In2Ga5P3Bi4 (R3m)

This crystal was modelled from In2Ga5P3Sb4 (R3m; itself made from GaSb by substitution) by replacing Sb by Bi.

Method
The geometry is from r2SCAN (our DFT code, 500 eV cutoff) under symmetry constraints. Values from PBEsol (our DFT code) and the machine-learned potential PET-OMat-S follow a separate relaxation.

Computing times, on virtual CPUs of a shared AMD EPYC server
Method | k-points | One run
r2SCAN (our DFT code) | 9×9×9 | 4 min on 2 CPUs
r2SCAN (VASP) | 9×9×9 | not given
PBEsol (our DFT code) | 9×9×9 | 2.8 min on 2 CPUs
r2SCAN+D4+SOC (our DFT code) | 9×9×9 | 2.8 min on 8 CPUs
HISS (our DFT code) | 5×5×5 | 50 s on 12 CPUs
PET-OMat-S | n/a | under 1 s on 1 CPU
One run is the wall time to compute the 14-atom cell from scratch, at fixed geometry with those k-points, plus any analysis of its bands, orbitals and charges, which differs between methods.

The formation energy's elemental references include orthorhombic P. The density of states is a broadened average over interpolated bands, and can be 20% or more from the value at the Fermi level itself.

Properties
Formation energy (eV/atom): r2SCAN gives −0.135, PBEsol gives −0.032, PET-OMat-S gives −0.047
Volume per atom (Å³): r2SCAN gives 28.34, PBEsol gives 28.03, PET-OMat-S gives 29.55
Bulk modulus (GPa): PET-OMat-S gives 43
Density of states within 0.4 eV of E_F (states/eV per atom): r2SCAN gives 0.07, PBEsol gives 0.10

It has no band gap in r2SCAN.

Stability
At 0 K, PET-OMat-S finds no imaginary vibration in a supercell of 56 atoms.

Structure
The crystal is trigonal, R3m (No. 160, hexagonal axes), with a = 4.308 Å, c = 74.050 Å. Its sites are P 3a (0, 0, 0.6751), 3a (0, 0, 0.2557), 3a (0, 0, 0.9676); Ga 3a (0, 0, 0.9996), 3a (0, 0, 0.7069), 3a (0, 0, 0.4241), 3a (0, 0, 0.1414), 3a (0, 0, 0.8586); In 3a (0, 0, 0.5783), 3a (0, 0, 0.2904); Bi 3a (0, 0, 0.3874), 3a (0, 0, 0.1045), 3a (0, 0, 0.8217), 3a (0, 0, 0.5388).